Relaxed structures: MgC2

In MgC2, one Mg atom in 16 was replaced by Cl or Re. All runs used one cell of 48 atoms, in which the atoms and the lattice relaxed.

MgC2 (P42/mnm), relaxed in r2SCAN0:
{"group": "P4_2/mnm", "cell": {"a": 3.924, "c": 4.924}, "sites": [["C", "4g", 0.1114, 0.1114, 0.5], ["Mg", "2a", 0, 0, 0]]}

Cl substituting for Mg in MgC2 (P42/mnm), 1 in 16, spin-polarized, relaxed in HSE06 (doubtful: the cell's symmetry or starting geometry may have kept it from a lower structure):
{"group": "Immm", "cell": {"a": 10.01, "b": 11.004, "c": 11.189}, "sites": [["C", "4g", 0, 0.1818, 0], ["C", "4g", 0, 0.2948, 0], ["C", "4h", 0, 0.1947, 0.5], ["C", "4h", 0, 0.3074, 0.5], ["C", "8l", 0, 0.0563, 0.2734], ["C", "8l", 0, 0.4436, 0.2497], ["C", "8m", 0.2431, 0.5, 0.444], ["C", "8m", 0.2433, 0.5, 0.0556], ["C", "16o", 0.2498, 0.2511, 0.1944], ["Cl", "2a", 0, 0, 0], ["Mg", "2b", 0, 0.5, 0.5], ["Mg", "2c", 0, 0, 0.5], ["Mg", "2d", 0, 0.5, 0], ["Mg", "8l", 0, 0.2501, 0.2681], ["Mg", "8m", 0.2481, 0, 0.2504], ["Mg", "8n", 0.2463, 0.2566, 0]]}

Cl substituting for Mg in MgC2 (P42/mnm), 1 in 16, spin-polarized, relaxed in PBEsol (doubtful: the cell's symmetry or starting geometry may have kept it from a lower structure):
{"group": "Immm", "cell": {"a": 9.927, "b": 10.996, "c": 11.172}, "sites": [["C", "4g", 0, 0.1818, 0], ["C", "4g", 0, 0.296, 0], ["C", "4h", 0, 0.1939, 0.5], ["C", "4h", 0, 0.3077, 0.5], ["C", "8l", 0, 0.0568, 0.2733], ["C", "8l", 0, 0.4431, 0.2486], ["C", "8m", 0.242, 0.5, 0.4435], ["C", "8m", 0.2441, 0.5, 0.0562], ["C", "16o", 0.25, 0.251, 0.1939], ["Cl", "2a", 0, 0, 0], ["Mg", "2b", 0, 0.5, 0.5], ["Mg", "2c", 0, 0, 0.5], ["Mg", "2d", 0, 0.5, 0], ["Mg", "8l", 0, 0.25, 0.2655], ["Mg", "8m", 0.2481, 0, 0.2503], ["Mg", "8n", 0.2483, 0.2569, 0]]}

Cl substituting for Mg in MgC2 (P42/mnm), 1 in 16, spin-polarized, relaxed in r2SCAN (doubtful: the cell's symmetry or starting geometry may have kept it from a lower structure):
{"group": "Immm", "cell": {"a": 10.0, "b": 11.03, "c": 11.209}, "sites": [["C", "4g", 0, 0.1828, 0], ["C", "4g", 0, 0.2959, 0], ["C", "4h", 0, 0.1945, 0.5], ["C", "4h", 0, 0.3073, 0.5], ["C", "8l", 0, 0.0563, 0.2732], ["C", "8l", 0, 0.4436, 0.2492], ["C", "8m", 0.241, 0.5, 0.444], ["C", "8m", 0.2435, 0.5, 0.0556], ["C", "16o", 0.2499, 0.2509, 0.1944], ["Cl", "2a", 0, 0, 0], ["Mg", "2b", 0, 0.5, 0.5], ["Mg", "2c", 0, 0, 0.5], ["Mg", "2d", 0, 0.5, 0], ["Mg", "8l", 0, 0.2501, 0.2678], ["Mg", "8m", 0.2483, 0, 0.2503], ["Mg", "8n", 0.2469, 0.257, 0]]}

Cl substituting for Mg in MgC2 (P42/mnm), 1 in 16, spin-polarized, relaxed in r2SCAN+rVV10 (doubtful: the cell's symmetry or starting geometry may have kept it from a lower structure):
{"group": "Immm", "cell": {"a": 9.947, "b": 11.013, "c": 11.189}, "sites": [["C", "4g", 0, 0.1827, 0], ["C", "4g", 0, 0.2961, 0], ["C", "4h", 0, 0.1944, 0.5], ["C", "4h", 0, 0.3074, 0.5], ["C", "8l", 0, 0.0564, 0.2727], ["C", "8l", 0, 0.4435, 0.2487], ["C", "8m", 0.241, 0.5, 0.4439], ["C", "8m", 0.2439, 0.5, 0.0557], ["C", "16o", 0.2498, 0.2509, 0.1943], ["Cl", "2a", 0, 0, 0], ["Mg", "2b", 0, 0.5, 0.5], ["Mg", "2c", 0, 0, 0.5], ["Mg", "2d", 0, 0.5, 0], ["Mg", "8l", 0, 0.25, 0.2666], ["Mg", "8m", 0.2481, 0, 0.2503], ["Mg", "8n", 0.2475, 0.2568, 0]]}

Cl substituting for Mg in MgC2 (P42/mnm), 1 in 16, spin-polarized, relaxed in r2SCAN0 (doubtful: the cell's symmetry or starting geometry may have kept it from a lower structure):
{"group": "Immm", "cell": {"a": 9.962, "b": 10.99, "c": 11.181}, "sites": [["C", "4g", 0, 0.1819, 0], ["C", "4g", 0, 0.2945, 0], ["C", "4h", 0, 0.1948, 0.5], ["C", "4h", 0, 0.3072, 0.5], ["C", "8l", 0, 0.0561, 0.2729], ["C", "8l", 0, 0.4438, 0.2496], ["C", "8m", 0.2432, 0.5, 0.4442], ["C", "8m", 0.2433, 0.5, 0.0554], ["C", "16o", 0.2498, 0.2508, 0.1946], ["Cl", "2a", 0, 0, 0], ["Mg", "2b", 0, 0.5, 0.5], ["Mg", "2c", 0, 0, 0.5], ["Mg", "2d", 0, 0.5, 0], ["Mg", "8l", 0, 0.25, 0.2675], ["Mg", "8m", 0.2482, 0, 0.2504], ["Mg", "8n", 0.2469, 0.256, 0]]}

Re substituting for Mg in MgC2 (P42/mnm), 1 in 16, spin-polarized, relaxed in HSE06:
{"group": "Immm", "cell": {"a": 9.745, "b": 11.058, "c": 11.092}, "sites": [["C", "4g", 0, 0.1887, 0], ["C", "4g", 0, 0.302, 0], ["C", "4h", 0, 0.1946, 0.5], ["C", "4h", 0, 0.3069, 0.5], ["C", "8l", 0, 0.0567, 0.2211], ["C", "8l", 0, 0.4439, 0.25], ["C", "8m", 0.2302, 0, 0.057], ["C", "8m", 0.2457, 0, 0.444], ["C", "16o", 0.2499, 0.2487, 0.1941], ["Mg", "2b", 0, 0.5, 0.5], ["Mg", "2c", 0, 0, 0.5], ["Mg", "2d", 0, 0.5, 0], ["Mg", "8l", 0, 0.2507, 0.2307], ["Mg", "8m", 0.2481, 0, 0.249], ["Mg", "8n", 0.2464, 0.2556, 0.5], ["Re", "2a", 0, 0, 0]]}

Re substituting for Mg in MgC2 (P42/mnm), 1 in 16, spin-polarized, relaxed in PBEsol:
{"group": "Immm", "cell": {"a": 9.662, "b": 11.039, "c": 11.08}, "sites": [["C", "4g", 0, 0.1873, 0], ["C", "4g", 0, 0.3021, 0], ["C", "4h", 0, 0.194, 0.5], ["C", "4h", 0, 0.3074, 0.5], ["C", "8l", 0, 0.0574, 0.2185], ["C", "8l", 0, 0.4433, 0.2505], ["C", "8m", 0.2288, 0, 0.0578], ["C", "8m", 0.2458, 0, 0.4435], ["C", "16o", 0.2497, 0.2481, 0.1935], ["Mg", "2b", 0, 0.5, 0.5], ["Mg", "2c", 0, 0, 0.5], ["Mg", "2d", 0, 0.5, 0], ["Mg", "8l", 0, 0.2508, 0.231], ["Mg", "8m", 0.2488, 0, 0.249], ["Mg", "8n", 0.2473, 0.2554, 0.5], ["Re", "2a", 0, 0, 0]]}

Re substituting for Mg in MgC2 (P42/mnm), 1 in 16, spin-polarized, relaxed in r2SCAN:
{"group": "Immm", "cell": {"a": 9.723, "b": 11.078, "c": 11.116}, "sites": [["C", "4g", 0, 0.188, 0], ["C", "4g", 0, 0.3016, 0], ["C", "4h", 0, 0.1946, 0.5], ["C", "4h", 0, 0.3069, 0.5], ["C", "8l", 0, 0.0568, 0.2232], ["C", "8l", 0, 0.4438, 0.2496], ["C", "8m", 0.2308, 0, 0.0571], ["C", "8m", 0.246, 0, 0.444], ["C", "16o", 0.2498, 0.2488, 0.194], ["Mg", "2b", 0, 0.5, 0.5], ["Mg", "2c", 0, 0, 0.5], ["Mg", "2d", 0, 0.5, 0], ["Mg", "8l", 0, 0.2508, 0.2296], ["Mg", "8m", 0.2486, 0, 0.249], ["Mg", "8n", 0.2459, 0.2541, 0.5], ["Re", "2a", 0, 0, 0]]}

Re substituting for Mg in MgC2 (P42/mnm), 1 in 16, spin-polarized, relaxed in r2SCAN+rVV10:
{"group": "Immm", "cell": {"a": 9.679, "b": 11.06, "c": 11.094}, "sites": [["C", "4g", 0, 0.1881, 0], ["C", "4g", 0, 0.3019, 0], ["C", "4h", 0, 0.1944, 0.5], ["C", "4h", 0, 0.3069, 0.5], ["C", "8l", 0, 0.0569, 0.2235], ["C", "8l", 0, 0.4437, 0.25], ["C", "8m", 0.2313, 0, 0.0572], ["C", "8m", 0.2462, 0, 0.4439], ["C", "16o", 0.2498, 0.2486, 0.1939], ["Mg", "2b", 0, 0.5, 0.5], ["Mg", "2c", 0, 0, 0.5], ["Mg", "2d", 0, 0.5, 0], ["Mg", "8l", 0, 0.2508, 0.2307], ["Mg", "8m", 0.2488, 0, 0.249], ["Mg", "8n", 0.2464, 0.2546, 0.5], ["Re", "2a", 0, 0, 0]]}

Re substituting for Mg in MgC2 (P42/mnm), 1 in 16, spin-polarized, relaxed in r2SCAN0:
{"group": "Immm", "cell": {"a": 9.709, "b": 11.048, "c": 11.079}, "sites": [["C", "4g", 0, 0.189, 0], ["C", "4g", 0, 0.3018, 0], ["C", "4h", 0, 0.1948, 0.5], ["C", "4h", 0, 0.3066, 0.5], ["C", "8l", 0, 0.0565, 0.2234], ["C", "8l", 0, 0.4441, 0.2498], ["C", "8m", 0.2318, 0, 0.0568], ["C", "8m", 0.246, 0, 0.4442], ["C", "16o", 0.25, 0.2511, 0.3058], ["Mg", "2b", 0, 0.5, 0.5], ["Mg", "2c", 0, 0, 0.5], ["Mg", "2d", 0, 0.5, 0], ["Mg", "8l", 0, 0.2506, 0.2317], ["Mg", "8m", 0.2483, 0, 0.249], ["Mg", "8n", 0.2463, 0.2549, 0.5], ["Re", "2a", 0, 0, 0]]}
